Relaxed structures: YSc2In3N6

In YSc2In3N6, every Y atom was replaced by Al, Ga or La. Each began in the structure of YSc2In3N6, and the atoms and the lattice relaxed within its symmetry.

YSc2In3N6 (P3m1), relaxed in r2SCAN (our DFT code):
{"group": "P3m1", "cell": {"a": 3.303, "c": 15.917}, "sites": [["In", "1a", 0, 0, 0.8305], ["In", "1b", "1/3", "2/3", 0.5051], ["In", "1b", "1/3", "2/3", 0.9996], ["N", "1a", 0, 0, 0.085], ["N", "1a", 0, 0, 0.5909], ["N", "1b", "1/3", "2/3", 0.2432], ["N", "1b", "1/3", "2/3", 0.7461], ["N", "1c", "2/3", "1/3", 0.4212], ["N", "1c", "2/3", "1/3", 0.9156], ["Sc", "1c", "2/3", "1/3", 0.1616], ["Sc", "1c", "2/3", "1/3", 0.6679], ["Y", "1a", 0, 0, 0.3334]]}

YSc2In3N6 (P3m1), relaxed in r2SCAN+rVV10 (our DFT code):
{"group": "P3m1", "cell": {"a": 3.295, "c": 15.875}, "sites": [["In", "1a", 0, 0, 0.8305], ["In", "1b", "1/3", "2/3", 0.5052], ["In", "1b", "1/3", "2/3", 0.9995], ["N", "1a", 0, 0, 0.0849], ["N", "1a", 0, 0, 0.5909], ["N", "1b", "1/3", "2/3", 0.2431], ["N", "1b", "1/3", "2/3", 0.7461], ["N", "1c", "2/3", "1/3", 0.4213], ["N", "1c", "2/3", "1/3", 0.9155], ["Sc", "1c", "2/3", "1/3", 0.1616], ["Sc", "1c", "2/3", "1/3", 0.6679], ["Y", "1a", 0, 0, 0.3334]]}

YSc2In3N6 (P3m1), relaxed in HSE06 (VASP):
{"group": "P3m1", "cell": {"a": 3.294, "c": 15.885}, "sites": [["In", "1a", 0, 0, 0.8307], ["In", "1b", "1/3", "2/3", 0.5049], ["In", "1b", "1/3", "2/3", 0.9995], ["N", "1a", 0, 0, 0.0848], ["N", "1a", 0, 0, 0.5904], ["N", "1b", "1/3", "2/3", 0.2436], ["N", "1b", "1/3", "2/3", 0.7463], ["N", "1c", "2/3", "1/3", 0.4209], ["N", "1c", "2/3", "1/3", 0.9156], ["Sc", "1c", "2/3", "1/3", 0.1619], ["Sc", "1c", "2/3", "1/3", 0.6679], ["Y", "1a", 0, 0, 0.3335]]}

AlSc2In3N6 (P3m1), relaxed in r2SCAN (our DFT code):
{"group": "P3m1", "cell": {"a": 3.198, "c": 15.56}, "sites": [["Al", "1a", 0, 0, 0.3314], ["In", "1a", 0, 0, 0.8314], ["In", "1b", "1/3", "2/3", 0.0071], ["In", "1b", "1/3", "2/3", 0.493], ["N", "1a", 0, 0, 0.0951], ["N", "1a", 0, 0, 0.581], ["N", "1b", "1/3", "2/3", 0.259], ["N", "1b", "1/3", "2/3", 0.7427], ["N", "1c", "2/3", "1/3", 0.4018], ["N", "1c", "2/3", "1/3", 0.919], ["Sc", "1c", "2/3", "1/3", 0.1763], ["Sc", "1c", "2/3", "1/3", 0.6622]]}

AlSc2In3N6 (P3m1), relaxed in PBEsol (our DFT code):
{"group": "P3m1", "cell": {"a": 3.191, "c": 15.493}, "sites": [["Al", "1a", 0, 0, 0.3311], ["In", "1a", 0, 0, 0.831], ["In", "1b", "1/3", "2/3", 0.0076], ["In", "1b", "1/3", "2/3", 0.4933], ["N", "1a", 0, 0, 0.0959], ["N", "1a", 0, 0, 0.5817], ["N", "1b", "1/3", "2/3", 0.2585], ["N", "1b", "1/3", "2/3", 0.7419], ["N", "1c", "2/3", "1/3", 0.4015], ["N", "1c", "2/3", "1/3", 0.919], ["Sc", "1c", "2/3", "1/3", 0.1763], ["Sc", "1c", "2/3", "1/3", 0.6622]]}

AlSc2In3N6 (P3m1), relaxed in r2SCAN+rVV10 (our DFT code):
{"group": "P3m1", "cell": {"a": 3.191, "c": 15.524}, "sites": [["Al", "1a", 0, 0, 0.3314], ["In", "1a", 0, 0, 0.8314], ["In", "1b", "1/3", "2/3", 0.0071], ["In", "1b", "1/3", "2/3", 0.493], ["N", "1a", 0, 0, 0.0951], ["N", "1a", 0, 0, 0.581], ["N", "1b", "1/3", "2/3", 0.259], ["N", "1b", "1/3", "2/3", 0.7427], ["N", "1c", "2/3", "1/3", 0.4018], ["N", "1c", "2/3", "1/3", 0.9189], ["Sc", "1c", "2/3", "1/3", 0.1762], ["Sc", "1c", "2/3", "1/3", 0.6622]]}

AlSc2In3N6 (P3m1), relaxed in HSE06 (VASP):
{"group": "P3m1", "cell": {"a": 3.192, "c": 15.526}, "sites": [["Al", "1a", 0, 0, 0.3315], ["In", "1a", 0, 0, 0.8315], ["In", "1b", "1/3", "2/3", 0.007], ["In", "1b", "1/3", "2/3", 0.4928], ["N", "1a", 0, 0, 0.095], ["N", "1a", 0, 0, 0.5807], ["N", "1b", "1/3", "2/3", 0.2591], ["N", "1b", "1/3", "2/3", 0.7429], ["N", "1c", "2/3", "1/3", 0.402], ["N", "1c", "2/3", "1/3", 0.919], ["Sc", "1c", "2/3", "1/3", 0.1763], ["Sc", "1c", "2/3", "1/3", 0.6622]]}

GaSc2In3N6 (P3m1), relaxed in PBEsol (our DFT code):
{"group": "P3m1", "cell": {"a": 3.213, "c": 15.51}, "sites": [["Ga", "1a", 0, 0, 0.3303], ["In", "1a", 0, 0, 0.8311], ["In", "1b", "1/3", "2/3", 0.0068], ["In", "1b", "1/3", "2/3", 0.4951], ["N", "1a", 0, 0, 0.0948], ["N", "1a", 0, 0, 0.5831], ["N", "1b", "1/3", "2/3", 0.2548], ["N", "1b", "1/3", "2/3", 0.7425], ["N", "1c", "2/3", "1/3", 0.405], ["N", "1c", "2/3", "1/3", 0.9187], ["Sc", "1c", "2/3", "1/3", 0.1748], ["Sc", "1c", "2/3", "1/3", 0.6631]]}

GaSc2In3N6 (P3m1), relaxed in r2SCAN+rVV10 (our DFT code):
{"group": "P3m1", "cell": {"a": 3.213, "c": 15.539}, "sites": [["Ga", "1a", 0, 0, 0.3307], ["In", "1a", 0, 0, 0.8314], ["In", "1b", "1/3", "2/3", 0.0063], ["In", "1b", "1/3", "2/3", 0.4946], ["N", "1a", 0, 0, 0.094], ["N", "1a", 0, 0, 0.5824], ["N", "1b", "1/3", "2/3", 0.2555], ["N", "1b", "1/3", "2/3", 0.7433], ["N", "1c", "2/3", "1/3", 0.4053], ["N", "1c", "2/3", "1/3", 0.9187], ["Sc", "1c", "2/3", "1/3", 0.1747], ["Sc", "1c", "2/3", "1/3", 0.6631]]}

GaSc2In3N6 (P3m1), relaxed in HSE06 (VASP):
{"group": "P3m1", "cell": {"a": 3.215, "c": 15.556}, "sites": [["Ga", "1a", 0, 0, 0.3309], ["In", "1a", 0, 0, 0.8315], ["In", "1b", "1/3", "2/3", 0.0061], ["In", "1b", "1/3", "2/3", 0.4947], ["N", "1a", 0, 0, 0.0936], ["N", "1a", 0, 0, 0.5823], ["N", "1b", "1/3", "2/3", 0.2555], ["N", "1b", "1/3", "2/3", 0.7436], ["N", "1c", "2/3", "1/3", 0.4057], ["N", "1c", "2/3", "1/3", 0.9186], ["Sc", "1c", "2/3", "1/3", 0.1745], ["Sc", "1c", "2/3", "1/3", 0.6631]]}

LaSc2In3N6 (P3m1), relaxed in PBEsol (our DFT code):
{"group": "P3m1", "cell": {"a": 3.331, "c": 16.08}, "sites": [["In", "1a", 0, 0, 0.8296], ["In", "1b", "1/3", "2/3", 0.5119], ["In", "1b", "1/3", "2/3", 0.9959], ["La", "1a", 0, 0, 0.3337], ["N", "1a", 0, 0, 0.0806], ["N", "1a", 0, 0, 0.5974], ["N", "1b", "1/3", "2/3", 0.2337], ["N", "1b", "1/3", "2/3", 0.7474], ["N", "1c", "2/3", "1/3", 0.4312], ["N", "1c", "2/3", "1/3", 0.9141], ["Sc", "1c", "2/3", "1/3", 0.1537], ["Sc", "1c", "2/3", "1/3", 0.6709]]}

LaSc2In3N6 (P3m1), relaxed in r2SCAN+rVV10 (our DFT code):
{"group": "P3m1", "cell": {"a": 3.335, "c": 16.153}, "sites": [["In", "1a", 0, 0, 0.8302], ["In", "1b", "1/3", "2/3", 0.5124], ["In", "1b", "1/3", "2/3", 0.9953], ["La", "1a", 0, 0, 0.3337], ["N", "1a", 0, 0, 0.0792], ["N", "1a", 0, 0, 0.597], ["N", "1b", "1/3", "2/3", 0.2332], ["N", "1b", "1/3", "2/3", 0.7484], ["N", "1c", "2/3", "1/3", 0.4321], ["N", "1c", "2/3", "1/3", 0.9138], ["Sc", "1c", "2/3", "1/3", 0.1533], ["Sc", "1c", "2/3", "1/3", 0.6714]]}

LaSc2In3N6 (P3m1), relaxed in HSE06 (VASP):
{"group": "P3m1", "cell": {"a": 3.337, "c": 16.145}, "sites": [["In", "1a", 0, 0, 0.8303], ["In", "1b", "1/3", "2/3", 0.5118], ["In", "1b", "1/3", "2/3", 0.9954], ["La", "1a", 0, 0, 0.3338], ["N", "1a", 0, 0, 0.0794], ["N", "1a", 0, 0, 0.5964], ["N", "1b", "1/3", "2/3", 0.2343], ["N", "1b", "1/3", "2/3", 0.7485], ["N", "1c", "2/3", "1/3", 0.4312], ["N", "1c", "2/3", "1/3", 0.914], ["Sc", "1c", "2/3", "1/3", 0.1538], ["Sc", "1c", "2/3", "1/3", 0.6712]]}
